Relaxed structures from a DFT study of interstitial Ti in Te (P3121)

They can include metastable forms and reference structures, such as a clean host or a free molecule. Learned potentials proposed many of the starting structures, and made any amorphous part.

A periodic cell (Te54Ti, charge +3, atomic moments summing to 0.8 μB), relaxed in r2SCAN+rVV10:
55
Lattice="-13.4167 0 0 -6.7084 -11.6192 0 -6.7084 3.8731 11.8911" pbc="T T T"
Te -14.259 -8.884 0.011
Te -5.105 -8.762 0.032
Te -9.241 -8.701 0.048
Te -11.769 -4.907 0.025
Te -2.887 -4.861 0.007
Te -9.562 -1.099 0.013
Te -14.01 -1.04 0.014
Te -7.224 -4.8 0.055
Te -5.021 -0.952 0.068
Te -12.435 -7.858 1.981
Te -16.785 -7.657 2.025
Te -14.492 -3.818 1.986
Te -5.492 -3.731 2.029
Te -12.197 0.037 1.988
Te -7.798 0.007 1.993
Te -3.213 0.106 2.006
Te -7.556 -7.559 2.143
Te -9.881 -3.841 2.059
Te -11.745 -2.763 3.914
Te -16.204 -2.729 3.936
Te -9.562 1.085 3.938
Te -18.512 -6.639 4.003
Te -9.491 -6.647 3.983
Te -14.197 -6.499 4.01
Te -7.354 -2.81 3.969
Te -13.927 1.093 3.97
Te -5.033 1.06 3.964
Te -14.131 -8.712 5.943
Te -7.437 -5.003 5.935
Te -16.214 -4.887 5.903
Te -11.865 -4.893 5.92
Te -13.957 -1.004 5.946
Te -9.588 -1.027 5.946
Te -22.936 -8.798 5.968
Te -18.452 -8.772 6.024
Te -18.462 -1.011 5.961
Te -14.296 -3.913 7.832
Te -12.239 -7.779 7.901
Te -21.181 -7.71 7.93
Te -16.574 -7.658 7.903
Te -10.087 -3.848 7.911
Te -16.624 0.014 7.924
Te -7.809 0.081 7.915
Te -19.089 -3.745 7.972
Te -12.175 0.086 7.951
Te -18.416 1.007 9.847
Te -22.979 -6.731 9.873
Te -13.93 -6.719 9.873
Te -18.453 -6.634 9.902
Te -15.982 -2.774 9.87
Te -11.792 -2.782 9.883
Te -20.903 -2.72 9.888
Te -13.958 1.132 9.889
Te -9.533 1.132 9.885
Ti -18.439 -3.859 11.042

A periodic cell (Te54Ti, charge +3, atomic moments summing to 0.8 μB), relaxed in r2SCAN+rVV10:
55
Lattice="-13.4167 0 0 -6.7084 -11.6192 0 -6.7084 3.8731 11.8911" pbc="T T T"
Te -18.416 -8.782 0.033
Te -11.836 -4.989 0.004
Te -7.314 -5.026 0.044
Te -2.864 -4.868 0.032
Te -0.647 -1.06 0.018
Te -13.995 -8.778 0.08
Te -5.093 -1.104 0.052
Te -9.587 -1.278 0.175
Te -7.63 -7.845 1.864
Te -9.994 -3.825 1.945
Te -16.632 -7.677 2.023
Te -12.171 -7.736 2.022
Te -5.557 -3.876 2.047
Te -14.499 -3.827 1.999
Te -12.223 -0.046 2.008
Te -3.316 -0.013 2.007
Te -7.713 -0.061 2.071
Te -9.408 -6.703 3.718
Te -18.465 -6.736 3.946
Te -7.392 -2.839 3.947
Te -11.742 -2.687 3.88
Te -5.102 1.031 3.94
Te -13.92 -6.652 3.982
Te -16.266 -2.824 3.959
Te -13.952 1.003 3.965
Te -9.463 1.138 3.976
Te -9.55 -8.655 5.792
Te -14.007 -8.773 5.92
Te -11.838 -4.813 5.945
Te -18.507 -8.812 5.985
Te -7.432 -5.068 5.973
Te -16.293 -4.963 5.952
Te -14.016 -1.102 5.956
Te -5.133 -1.084 5.98
Te -9.514 -0.931 5.955
Ti -9.864 -6.385 7.388
Te -14.541 -3.884 7.939
Te -16.756 -0.003 7.919
Te -16.72 -7.723 7.958
Te -19.076 -3.896 7.954
Te -10.075 -3.63 7.979
Te -12.23 -0.028 7.964
Te -7.73 0.066 7.97
Te -12.242 -7.801 8.056
Te -21.094 -7.793 8.165
Te -18.468 -6.702 9.935
Te -16.306 -2.861 9.86
Te -20.755 -2.814 9.916
Te -13.992 0.939 9.94
Te -18.465 0.986 9.933
Te -9.528 1.11 9.899
Te -14.025 -6.616 10.014
Te -11.902 -2.744 10.003
Te -22.883 -6.653 10.167
Te -16.252 -5.027 11.818

A periodic cell (Te54Ti, charge +2), relaxed in r2SCAN+rVV10:
55
Lattice="-13.4167 0 0 -6.7084 -11.6192 0 -6.7084 3.8731 11.8911" pbc="T T T"
Te -9.555 -8.797 0.004
Te -18.468 -8.717 0.027
Te -7.371 -4.883 0.005
Te -2.927 -4.867 0.09
Te -7.679 0.187 1.702
Te -12.177 0.066 1.921
Te -12.267 -7.667 1.966
Te -7.747 -7.729 1.973
Te -10.113 -4.031 1.964
Te -14.541 -3.802 2.028
Te -5.649 -3.761 1.971
Te -3.286 0.044 1.98
Te -16.72 -7.66 2.051
Ti -9.683 -1.272 2.551
Te -9.511 -6.754 3.948
Te -7.383 -2.614 3.931
Te -5.047 1.111 3.914
Te -13.977 -6.657 3.97
Te -18.5 -6.627 3.951
Te -11.783 -2.913 3.99
Te -16.282 -2.76 3.985
Te -13.943 1.023 3.991
Te -9.519 0.849 4.196
Te -22.897 -8.844 5.918
Te -13.975 -8.787 5.994
Te -18.542 -8.714 6.009
Te -11.799 -5.048 6.035
Te -16.304 -4.898 5.971
Te -7.437 -4.883 5.962
Te -13.974 -1.067 5.957
Te -5.094 -0.961 5.963
Te -9.51 -1.117 6.279
Te -16.733 -7.666 7.943
Te -21.124 -7.609 7.867
Te -19.016 -3.801 7.885
Te -14.507 -3.846 7.95
Te -16.671 0.021 7.917
Te -12.176 0.041 7.939
Te -12.201 -7.703 7.95
Te -10.003 -3.886 8.023
Te -7.674 0.135 8.075
Te -22.958 -6.462 9.751
Te -13.979 1.075 9.838
Te -13.982 -6.694 9.918
Te -18.488 -6.616 9.882
Te -16.262 -2.812 9.883
Te -11.802 -2.761 9.938
Te -20.735 -2.673 9.854
Te -18.461 1.068 9.875
Te -9.537 1.177 10.014
Te -16.146 2.759 11.671
Te -20.774 -4.783 11.838
Te -18.678 -1.102 11.797
Te -20.733 2.767 11.853
Te -11.761 2.84 11.865

A periodic cell (Te54Ti, charge +1, atomic moments summing to 0.8 μB), relaxed in r2SCAN+rVV10:
55
Lattice="-13.4167 0 0 -6.7084 -11.6192 0 -6.7084 3.8731 11.8911" pbc="T T T"
Te -9.55 -8.793 0.022
Te -5.209 -8.78 0.009
Te -16.249 -5.052 0.014
Te -13.976 -1.064 0.018
Te -5.051 -1.115 0.017
Te -10.068 -3.929 1.842
Te -12.212 0.253 1.918
Te -12.251 -7.772 1.999
Te -16.791 -7.725 1.962
Te -7.754 -7.697 1.959
Te -14.356 -3.888 1.994
Te -5.465 -3.867 1.99
Te -7.739 0.032 1.991
Te -3.26 -0.021 1.988
Ti -11.851 -5.322 3.677
Te -11.69 -2.625 3.764
Te -7.244 -2.843 3.928
Te -13.975 1.114 3.917
Te -14.092 -6.92 4.014
Te -18.474 -6.658 3.952
Te -16.13 -2.881 3.96
Te -9.466 1.02 3.977
Te -4.997 0.987 3.965
Te -9.418 -6.663 4.106
Te -18.448 -1.134 5.946
Te -13.937 -1.038 5.924
Te -22.981 -8.877 6.04
Te -18.505 -8.8 5.965
Te -16.202 -4.956 5.972
Te -20.649 -4.902 5.992
Te -9.538 -1.176 5.975
Te -14.045 -9.099 6.085
Te -11.989 -5.125 6.276
Te -21.13 -7.725 7.938
Te -16.678 0.007 7.915
Te -12.169 0.033 7.911
Te -12.251 -7.957 8.019
Te -16.711 -7.767 7.952
Te -18.834 -3.87 7.955
Te -14.446 -3.83 8.013
Te -9.925 -3.804 7.96
Te -7.716 -0.098 7.981
Te -20.715 -2.827 9.84
Te -18.507 1.091 9.82
Te -18.451 -6.714 9.895
Te -14.027 -6.745 9.91
Te -22.894 -6.602 9.878
Te -16.227 -2.773 9.928
Te -11.747 -2.739 9.884
Te -13.928 1.036 9.861
Te -9.461 0.972 9.94
Te -20.811 -4.962 11.812
Te -18.612 -1.14 11.759
Te -13.956 -1.088 11.876
Te -16.224 2.912 11.871

A periodic cell (Te54Ti, charge +1, atomic moments summing to 2.2 μB), relaxed in r2SCAN+rVV10:
55
Lattice="-13.4167 0 0 -6.7084 -11.6192 0 -6.7084 3.8731 11.8911" pbc="T T T"
Te -9.568 -8.77 0.011
Te -5.171 -8.781 0.005
Te -7.268 -4.94 0.005
Te -5.052 -1.102 0.021
Te -13.962 -1.025 0.009
Te -16.172 -5.006 0.052
Te -10.059 -3.81 1.91
Te -12.264 -7.919 1.953
Te -16.784 -7.759 1.975
Te -7.781 -7.717 1.963
Te -14.318 -3.866 2.031
Te -5.489 -3.862 2.002
Te -7.75 0.008 1.987
Te -3.247 -0.032 1.984
Te -12.219 0.145 1.971
Ti -11.858 -5.408 3.447
Te -7.247 -2.835 3.943
Te -14.002 1.092 3.938
Te -14.102 -6.996 3.955
Te -18.472 -6.695 3.964
Te -16.132 -2.902 3.981
Te -11.71 -2.606 3.968
Te -9.477 0.998 3.982
Te -4.998 0.959 3.955
Te -9.425 -6.684 4.056
Te -22.988 -8.894 6.039
Te -18.512 -8.825 5.974
Te -16.201 -4.986 5.972
Te -20.678 -4.928 5.992
Te -18.448 -1.149 5.952
Te -9.503 -1.133 6.005
Te -13.998 -1.035 5.966
Te -14.029 -9.056 6.056
Te -11.932 -4.892 6.131
Te -12.252 -7.76 7.932
Te -21.169 -7.749 7.939
Te -16.659 -0.007 7.903
Te -12.204 0.025 7.939
Te -16.716 -7.783 7.957
Te -18.878 -3.89 7.955
Te -14.456 -3.839 7.992
Te -9.864 -3.816 8.01
Te -7.684 -0.045 7.985
Te -18.465 1.112 9.814
Te -22.95 -6.654 9.868
Te -18.459 -6.724 9.897
Te -14.017 -6.687 9.887
Te -20.711 -2.852 9.863
Te -16.227 -2.763 9.904
Te -11.71 -2.758 9.909
Te -13.964 1.048 9.894
Te -9.453 0.979 9.951
Te -18.513 -1.06 11.747
Te -20.856 -5.02 11.806
Te -16.259 2.877 11.874

A periodic cell (Te54Ti), relaxed in r2SCAN+rVV10:
55
Lattice="-13.4167 0 0 -6.7084 -11.6192 0 -6.7084 3.8731 11.8911" pbc="T T T"
Te -9.541 -8.796 0.003
Te -7.223 -4.95 0.017
Te -11.764 -4.86 0.03
Te -5.074 -1.009 0.016
Te -18.492 -9.018 0.105
Te -13.976 -1.146 0.063
Te -16.186 -5.125 0.253
Te -12.313 -7.658 1.918
Te -7.713 -7.706 1.986
Te -9.97 -3.891 1.99
Te -5.4 -3.807 1.972
Te -12.128 0.071 1.993
Te -7.652 0.102 1.967
Te -3.255 0.1 1.998
Te -16.568 -7.746 2.07
Te -14.247 -3.715 2.122
Te -18.431 -6.655 3.94
Te -14.129 -6.672 3.87
Te -9.494 -6.698 3.93
Te -11.9 -2.919 3.903
Te -7.236 -2.77 3.873
Te -13.93 1.063 3.947
Te -9.476 1.091 3.897
Te -16.191 -2.722 3.982
Te -5.001 1.15 3.954
Te -9.647 -1.523 5.745
Te -12.165 -5.318 5.808
Te -14.251 -9.1 5.937
Te -18.427 -8.73 5.932
Te -7.311 -4.882 5.928
Te -13.989 -1.108 5.886
Te -22.884 -8.806 5.954
Te -16.295 -4.88 5.962
Te -5.056 -0.954 5.96
Te -12.108 0.056 7.835
Te -12.34 -7.774 7.855
Te -21.072 -7.706 7.929
Te -10.154 -4.197 7.903
Te -19.022 -3.752 7.9
Te -14.473 -3.848 7.932
Te -16.652 -7.688 7.972
Te -16.567 0.074 7.972
Te -7.562 0.215 8.035
Ti -9.728 -1.458 8.33
Te -20.787 -2.603 9.827
Te -13.993 -6.784 9.891
Te -22.855 -6.741 9.892
Te -18.438 -6.634 9.881
Te -11.773 -3.026 9.898
Te -16.204 -2.791 9.893
Te -13.861 1.043 9.923
Te -18.187 1.222 9.928
Te -9.494 0.834 10.056
Te -20.812 -4.936 11.886
Te -16.118 2.713 11.875

A periodic cell (Te54Ti), relaxed in r2SCAN+rVV10:
55
Lattice="-13.4167 0 0 -6.7084 -11.6192 0 -6.7084 3.8731 11.8911" pbc="T T T"
Te -18.509 -9.003 0.032
Te -9.502 -0.994 0.014
Te -16.369 -5.24 0.073
Te -11.832 -4.953 0.051
Te -0.885 -1.274 0.196
Te -16.621 -7.808 2.027
Te -12.177 -7.694 1.963
Te -7.669 -7.689 1.955
Te -14.516 -4.04 2.003
Te -5.544 -3.859 1.982
Te -9.973 -3.805 1.959
Te -7.595 0.039 1.992
Te -12.071 0.107 2.048
Te -3.18 0.072 2.082
Te -14.003 -6.595 3.841
Te -9.434 -6.685 3.9
Te -16.282 -2.873 3.931
Te -7.294 -2.798 3.925
Te -11.762 -2.695 3.885
Te -13.968 1.121 3.91
Te -9.488 1.092 3.857
Te -18.396 -6.791 3.977
Te -4.994 1.12 3.978
Te -14.182 -8.907 5.737
Te -9.697 -1.083 5.824
Te -18.515 -8.957 5.913
Te -22.918 -8.823 5.919
Te -20.722 -4.952 5.937
Te -16.232 -4.934 5.933
Te -11.805 -4.851 5.87
Te -14.195 -1.052 5.939
Te -18.487 -1.019 5.963
Te -12.323 -7.769 7.775
Te -21.12 -7.703 7.924
Te -16.561 -7.747 7.929
Te -18.928 -3.842 7.917
Te -10.017 -3.808 7.891
Te -14.443 -3.623 7.857
Te -12.332 0.024 7.883
Te -7.775 -0.006 7.911
Te -16.7 0.105 7.934
Ti -7.527 2.4 9.531
Te -13.923 -6.5 9.698
Te -18.336 -6.758 9.904
Te -22.894 -6.67 9.863
Te -11.744 -2.886 9.902
Te -20.681 -2.848 9.884
Te -16.214 -2.763 9.855
Te -9.739 0.825 9.876
Te -14.046 1.104 9.865
Te -18.449 1.174 10.029
Te -20.683 -4.976 11.877
Te -16.176 -4.915 11.867
Te -14.062 -1.035 11.883
Te -11.746 2.788 11.875

A periodic cell (Te54Ti, atomic moments summing to 1.4 μB), relaxed in r2SCAN+rVV10:
55
Lattice="-13.4167 0 0 -6.7084 -11.6192 0 -6.7084 3.8731 11.8911" pbc="T T T"
Te -14.064 -8.853 0.043
Te -9.542 -8.797 0.017
Te -7.227 -4.966 0.021
Te -11.805 -4.931 0.006
Te -9.43 -1.19 0.02
Te -18.447 -8.917 0.08
Te -13.95 -1.077 0.056
Te -5.093 -1.037 0.054
Te -16.2 -5.07 0.183
Te -12.282 -7.699 1.95
Te -16.612 -7.754 2.041
Te -7.699 -7.73 1.997
Te -9.995 -3.918 1.971
Te -5.392 -3.862 1.969
Te -12.155 0.037 2.001
Te -7.635 0.011 1.994
Te -3.272 0.06 2.007
Te -14.328 -3.82 2.093
Te -14.093 -6.737 3.912
Te -9.472 -6.709 3.941
Te -18.454 -6.63 3.926
Te -11.917 -2.955 3.869
Te -7.223 -2.773 3.85
Te -13.949 1.042 3.947
Te -9.47 1.074 3.911
Te -16.204 -2.789 3.994
Te -5.002 1.112 3.969
Te -9.6 -1.382 5.63
Te -12.05 -5.178 5.825
Te -18.45 -8.738 5.932
Te -7.313 -4.883 5.933
Te -14.011 -1.139 5.887
Te -14.133 -8.962 5.978
Te -22.883 -8.805 5.971
Te -16.305 -4.93 5.987
Te -5.065 -0.991 5.973
Te -10.086 -4.094 7.841
Te -12.161 0.078 7.803
Te -21.066 -7.723 7.944
Te -12.287 -7.717 7.894
Te -14.478 -3.858 7.938
Te -19.019 -3.771 7.924
Te -16.713 -7.688 7.977
Te -16.59 0.051 7.968
Te -7.559 0.25 8.049
Ti -9.76 -1.318 8.241
Te -11.741 -2.931 9.849
Te -20.812 -2.66 9.822
Te -22.823 -6.786 9.928
Te -13.983 -6.723 9.902
Te -18.485 -6.623 9.898
Te -16.21 -2.807 9.905
Te -13.89 1.016 9.939
Te -18.208 1.17 9.943
Te -9.498 0.904 10.038

A periodic cell (Te54Ti, charge -1, atomic moments summing to 0.8 μB), relaxed in r2SCAN+rVV10:
55
Lattice="-13.4167 0 0 -6.7084 -11.6192 0 -6.7084 3.8731 11.8911" pbc="T T T"
Te -14.009 -8.955 0.001
Te -11.764 -4.936 0.045
Te -0.69 -1.144 0.018
Te -5.146 -1.049 0.025
Te -16.304 -4.988 0.096
Te -9.505 -1.095 0.085
Te -16.673 -7.485 1.937
Te -5.52 -3.687 1.941
Te -12.215 -7.741 2.027
Te -7.818 -7.709 1.979
Te -9.982 -3.86 2.037
Te -14.449 -3.806 2.018
Te -12.31 -0.029 1.994
Te -3.248 0.049 2.007
Te -7.69 0.05 2.034
Te -16.609 -10.315 3.598
Te -18.464 -6.421 3.789
Te -14.003 -6.681 3.924
Te -16.246 -2.764 3.948
Te -7.294 -2.703 3.926
Te -14.224 1.011 3.891
Te -5.113 1.104 3.945
Te -9.519 -6.698 3.978
Te -11.732 -2.913 4.025
Te -18.812 -8.675 5.674
Te -14.139 -8.848 5.888
Te -20.693 -4.895 5.941
Te -14.077 -1.057 5.902
Te -9.59 -8.819 5.977
Te -16.226 -4.913 5.951
Te -5.109 -0.997 5.953
Te -11.759 -5.142 6.1
Te -9.613 -1.216 6.144
Ti -9.927 1.507 6.228
Te -18.9 -3.833 7.933
Te -14.434 -3.803 7.941
Te -12.147 0.026 7.914
Te -16.677 0.069 7.944
Te -21.001 -7.723 7.999
Te -16.377 -7.709 7.983
Te -7.893 0.13 8.033
Te -11.932 -7.734 8.128
Te -9.911 -4.1 8.054
Te -18.363 -6.758 9.806
Te -13.996 1.161 9.847
Te -11.68 -2.964 9.934
Te -20.632 -2.907 9.922
Te -16.209 -2.786 9.881
Te -18.412 1.108 9.916
Te -22.783 -6.689 9.967
Te -13.778 -6.703 9.954
Te -9.674 1.113 10.011
Te -14.024 -0.975 11.825
Te -25.26 -5.063 11.887
Te -16.308 -4.97 11.875

A periodic cell (Te54Ti, charge -1, atomic moments summing to 0.8 μB), relaxed in r2SCAN+rVV10:
55
Lattice="-13.4167 0 0 -6.7084 -11.6192 0 -6.7084 3.8731 11.8911" pbc="T T T"
Te -9.477 -8.733 0.047
Te -5.083 -8.748 0.003
Te -2.896 -4.861 0.009
Te -0.605 -1.028 0.003
Te -5.005 -0.907 0.033
Ti -8.126 -2.467 1.445
Te -12.325 -7.757 1.952
Te -16.711 -7.69 1.993
Te -7.705 -7.601 2.011
Te -14.494 -3.832 2.013
Te -12.137 0.001 1.997
Te -10.201 -4.096 2.119
Te -7.498 0.206 2.144
Te -3.089 0.156 2.07
Te -5.482 -3.629 2.208
Te -14.035 -6.74 3.947
Te -13.888 1.079 3.943
Te -9.528 1.066 3.936
Te -18.45 -6.675 3.972
Te -9.476 -6.605 3.972
Te -16.18 -2.761 4.019
Te -11.909 -2.828 4.045
Te -4.749 1.275 4.026
Te -7.297 -2.565 4.148
Te -22.951 -8.91 5.942
Te -18.492 -8.862 5.939
Te -9.585 -1.056 5.925
Te -14.033 -8.837 5.969
Te -20.875 -5.059 6.043
Te -16.297 -4.946 5.997
Te -11.868 -4.922 5.952
Te -14.007 -1.09 5.967
Te -18.491 -1.047 6.058
Te -12.182 -7.674 7.947
Te -21.143 -7.592 7.935
Te -19.044 -3.812 7.931
Te -9.93 -3.729 7.937
Te -12.1 0.087 7.879
Te -16.664 -7.656 7.952
Te -14.433 -3.786 7.968
Te -16.744 0.014 8.001
Te -7.615 0.09 8.014
Te -13.949 1.273 9.725
Te -22.903 -6.634 9.883
Te -18.387 -6.59 9.91
Te -13.931 -6.643 9.876
Te -20.885 -2.851 9.864
Te -16.232 -2.768 9.899
Te -11.72 -2.725 9.851
Te -18.759 0.842 9.854
Te -9.508 1.125 9.879
Te -16.594 2.417 11.729
Te -18.925 -1.514 11.788
Te -13.987 -0.748 11.84
Te -20.99 -5.281 11.888

A periodic cell (Te54Ti, charge -2), relaxed in r2SCAN+rVV10:
55
Lattice="-13.4167 0 0 -6.7084 -11.6192 0 -6.7084 3.8731 11.8911" pbc="T T T"
Te -5.016 -8.649 0.019
Te -11.85 -5.11 0.035
Te -16.147 -4.895 0.023
Te -9.744 -1.265 0.036
Te -12.149 -7.737 1.842
Te -5.624 -3.75 1.894
Te -3.43 -0.213 1.948
Te -16.526 -7.656 2.027
Te -14.343 -3.815 2.008
Te -10.048 -3.83 1.986
Te -7.831 -0.03 1.95
Te -12.329 0.157 1.964
Te -7.51 -7.367 2.08
Ti -9.69 -9.072 2.378
Te -20.816 -10.329 3.873
Te -7.273 -2.738 3.913
Te -5.024 1.069 3.883
Te -13.845 -6.733 3.975
Te -9.441 -6.731 4.025
Te -18.169 -6.5 3.996
Te -16.141 -2.831 3.972
Te -11.764 -2.788 3.961
Te -9.482 1.043 3.972
Te -16.212 -5.139 5.905
Te -18.584 -8.871 5.99
Te -13.914 -8.862 5.972
Te -20.675 -4.978 6.036
Te -11.79 -4.953 6.009
Te -18.526 -1.233 6.024
Te -14.174 -1.215 5.987
Te -9.526 -1.086 5.989
Te -22.934 -8.936 6.168
Te -16.794 -7.761 7.914
Te -12.07 -7.604 7.948
Te -18.886 -3.805 7.945
Te -14.4 -3.773 7.93
Te -12.364 0.101 7.865
Te -21.074 -7.614 8.011
Te -9.912 -3.724 7.964
Te -16.698 0.026 7.968
Te -7.622 0.09 7.964
Te -18.695 -6.73 9.83
Te -13.961 -6.52 9.761
Te -14.168 1.117 9.812
Te -22.951 -6.622 9.929
Te -20.628 -2.827 9.917
Te -16.196 -2.727 9.862
Te -11.653 -2.656 9.88
Te -18.49 1.148 9.877
Te -9.439 1.106 9.868
Te -16.322 -5.315 11.694
Te -12.162 2.531 11.72
Te -20.856 -5.257 11.859
Te -14.23 -1.249 11.874
Te -7.297 2.913 11.87

A periodic cell (Te54Ti, charge -2), relaxed in r2SCAN+rVV10:
55
Lattice="-13.4167 0 0 -6.7084 -11.6192 0 -6.7084 3.8731 11.8911" pbc="T T T"
Te -14.118 -8.87 0.042
Te -9.564 -8.858 0.108
Te -5.231 -1.263 0.117
Te -14.059 -1.186 0.062
Te -16.599 -7.757 1.873
Te -7.777 -7.808 2.042
Te -14.476 -3.874 2.014
Te -9.926 -3.83 2.002
Te -5.527 -3.757 1.96
Te -12.193 -0.002 2.03
Te -3.379 -0.032 1.995
Te -7.649 0.109 2.032
Te -12.088 -7.676 2.091
Te -18.477 -6.507 3.624
Te -9.747 -6.963 3.917
Te -7.303 -2.855 3.938
Te -11.701 -2.817 3.922
Te -14.087 0.956 3.912
Te -5.244 0.958 3.91
Te -9.495 1.138 3.889
Te -13.99 -6.677 3.951
Te -16.214 -2.863 3.988
Te -18.48 -8.444 5.73
Te -9.93 -9.332 5.835
Te -7.603 -5.407 5.878
Te -11.786 -4.95 5.943
Te -5.359 -1.465 5.929
Te -9.566 -1.051 5.926
Te -14.093 -8.783 5.964
Te -16.307 -4.972 5.995
Te -13.998 -1.101 5.973
Ti -19.029 -6.362 7.386
Te -9.882 -3.928 7.921
Te -16.776 -0.049 7.883
Te -7.795 0.003 7.936
Te -12.199 0.088 7.913
Te -21.175 -7.964 8.041
Te -12.197 -7.771 7.955
Te -14.284 -3.792 8.046
Te -18.7 -3.656 8.122
Te -16.673 -7.567 8.321
Te -20.785 -2.874 9.915
Te -11.684 -2.864 9.85
Te -18.519 0.935 9.878
Te -9.544 1.006 9.911
Te -13.951 1.128 9.866
Te -23.004 -6.796 9.952
Te -13.846 -6.707 9.991
Te -15.944 -2.644 9.967
Te -18.453 -6.438 10.159
Te -9.623 -1.236 11.839
Te -25.199 -5.104 11.859
Te -14.047 -1.205 11.868
Te -18.532 -1.139 11.883
Te -16.322 2.747 11.876

A periodic cell (Te54Ti, charge -2, atomic moments summing to 1.3 μB), relaxed in r2SCAN+rVV10:
55
Lattice="-13.4167 0 0 -6.7084 -11.6192 0 -6.7084 3.8731 11.8911" pbc="T T T"
Te -5.042 -8.657 0.015
Te -16.159 -4.882 0.01
Te -11.772 -4.947 0.013
Te -9.659 -1.112 0.041
Te -12.127 -7.664 1.858
Te -5.62 -3.815 1.905
Te -3.394 -0.24 1.938
Te -16.546 -7.636 2.036
Te -14.374 -3.789 2.004
Te -9.998 -3.79 2.017
Te -7.776 0.013 1.962
Te -12.336 0.186 1.979
Te -7.543 -7.415 2.068
Ti -9.728 -9.118 2.349
Te -20.821 -10.266 3.87
Te -7.276 -2.856 3.939
Te -5.032 0.977 3.901
Te -9.495 1.059 3.95
Te -9.519 -6.813 4.035
Te -13.877 -6.703 3.988
Te -18.172 -6.491 3.993
Te -16.133 -2.805 3.975
Te -11.772 -2.753 3.957
Te -16.182 -5.095 5.949
Te -18.549 -8.826 5.986
Te -13.956 -8.845 5.965
Te -20.695 -5.004 6.009
Te -11.818 -4.933 5.992
Te -14.144 -1.144 5.976
Te -9.554 -1.074 5.968
Te -18.496 -1.233 6.052
Te -22.983 -8.942 6.159
Te -16.732 -7.767 7.919
Te -12.099 -7.671 7.938
Te -14.395 -3.827 7.943
Te -9.954 -3.757 7.946
Te -12.365 0.102 7.87
Te -7.678 0.059 7.939
Te -21.034 -7.619 8.028
Te -18.831 -3.835 7.972
Te -16.62 0.016 7.989
Te -18.688 -6.761 9.808
Te -13.971 -6.557 9.779
Te -16.235 -2.78 9.85
Te -14.175 1.088 9.824
Te -22.942 -6.63 9.916
Te -20.614 -2.838 9.899
Te -11.688 -2.682 9.888
Te -18.462 1.108 9.879
Te -9.478 1.106 9.858
Te -16.375 -5.362 11.658
Te -20.771 -5.087 11.835
Te -12.153 2.485 11.754
Te -14.264 -1.305 11.874
Te -7.323 2.928 11.879

A periodic cell (Te54Ti, charge -3, atomic moments summing to 0.8 μB), relaxed in r2SCAN+rVV10:
55
Lattice="-13.4167 0 0 -6.7084 -11.6192 0 -6.7084 3.8731 11.8911" pbc="T T T"
Te -14.205 -8.98 0.002
Te -18.511 -8.913 0.006
Te -9.584 -8.772 0.035
Te -14.034 -1.155 0.02
Te -11.869 -5.198 0.104
Te -16.635 -7.743 1.9
Te -14.398 -3.861 1.948
Te -5.304 -3.663 1.861
Te -12.025 -7.516 2.018
Te -9.799 -3.744 2.038
Te -12.243 -0.009 2.004
Te -7.689 0.249 1.956
Te -3.21 0.361 1.957
Te -7.601 -7.613 2.053
Te -11.721 -10.244 3.838
Te -16.243 -2.568 3.78
Te -7.127 -2.599 3.785
Te -18.543 -6.903 3.9
Te -13.954 -6.519 3.884
Te -11.693 -2.757 3.92
Te -9.477 1.152 3.921
Te -9.32 -6.557 4
Te -14.002 0.994 3.982
Ti -18.392 -4.207 4.699
Te -13.96 -8.666 5.928
Te -14.238 -1.423 5.936
Te -5.243 -1.292 5.869
Te -9.465 -0.982 5.939
Te -9.683 -9.014 5.955
Te -11.702 -4.836 5.958
Te -18.677 -9.29 6.141
Te -16.407 -5.361 6.063
Te -20.691 -5.199 6.123
Te -14.44 -3.727 7.949
Te -16.781 -0.081 7.893
Te -21.282 -7.994 8.002
Te -16.738 -7.909 8.03
Te -12.166 -7.622 7.959
Te -18.947 -3.906 8.049
Te -9.872 -3.736 7.985
Te -12.18 -0.032 8.008
Te -7.663 0.081 7.978
Te -23.028 -6.851 9.893
Te -18.553 -6.683 9.863
Te -13.926 -6.546 9.874
Te -16.25 -2.724 9.914
Te -11.693 -2.661 9.859
Te -18.489 0.959 9.863
Te -14.06 1.015 9.915
Te -9.445 1.206 9.853
Te -20.776 -2.857 10.015
Te -23.001 -1.157 11.877
Te -14.067 -1.183 11.867
Te -16.388 2.558 11.885
Te -11.792 2.917 11.864

A periodic cell (Te54Ti, charge -3, atomic moments summing to 0.7 μB), relaxed in r2SCAN+rVV10:
55
Lattice="-13.4167 0 0 -6.7084 -11.6192 0 -6.7084 3.8731 11.8911" pbc="T T T"
Te -13.995 -8.678 0.015
Te -11.699 -4.808 0.002
Te -5.036 -1.062 0.007
Te -9.465 -0.986 0.034
Te -16.712 -7.688 1.949
Te -7.851 -7.677 1.927
Te -12.252 -7.515 1.997
Te -14.381 -3.765 1.957
Te -9.807 -3.716 2.038
Te -12.258 0.036 1.956
Te -7.673 0.147 2.021
Te -3.231 0.293 1.951
Te -5.219 -3.846 2.096
Ti -16.456 -5.377 3.597
Te -16.127 -2.622 3.835
Te -18.647 -7.025 3.922
Te -9.539 -6.604 3.938
Te -5.011 1.157 3.947
Te -7.085 -2.866 4.037
Te -11.522 -2.574 3.957
Te -13.939 0.954 3.976
Te -9.384 1.238 3.958
Te -13.905 -6.354 4.062
Te -9.545 -1.204 5.945
Te -14.138 -8.952 5.981
Te -9.569 -8.789 5.964
Te -20.681 -4.997 6.008
Te -14.072 -1.339 5.965
Te -18.421 -1.075 5.983
Te -18.593 -9.201 6.066
Te -11.778 -4.936 6.074
Te -16.5 -5.167 6.161
Te -12.29 -7.679 7.896
Te -16.572 0.137 7.942
Te -16.576 -7.811 8.009
Te -21.135 -7.651 7.964
Te -9.933 -3.839 7.969
Te -12.02 0.034 8.042
Te -7.723 -0.017 7.958
Te -18.784 -3.743 8.078
Te -14.224 -3.663 8.057
Te -14.081 -6.651 9.84
Te -16.239 -2.693 9.839
Te -18.452 -6.686 9.865
Te -22.922 -6.571 9.878
Te -11.845 -2.793 9.89
Te -20.708 -2.628 9.903
Te -9.525 1.091 9.869
Te -18.343 1.19 9.874
Te -13.84 1.021 9.952
Te -9.86 -1.497 11.71
Te -12.203 -5.406 11.771
Te -7.599 2.432 11.809
Te -16.434 -4.903 11.882
Te -14.038 -1.212 11.871
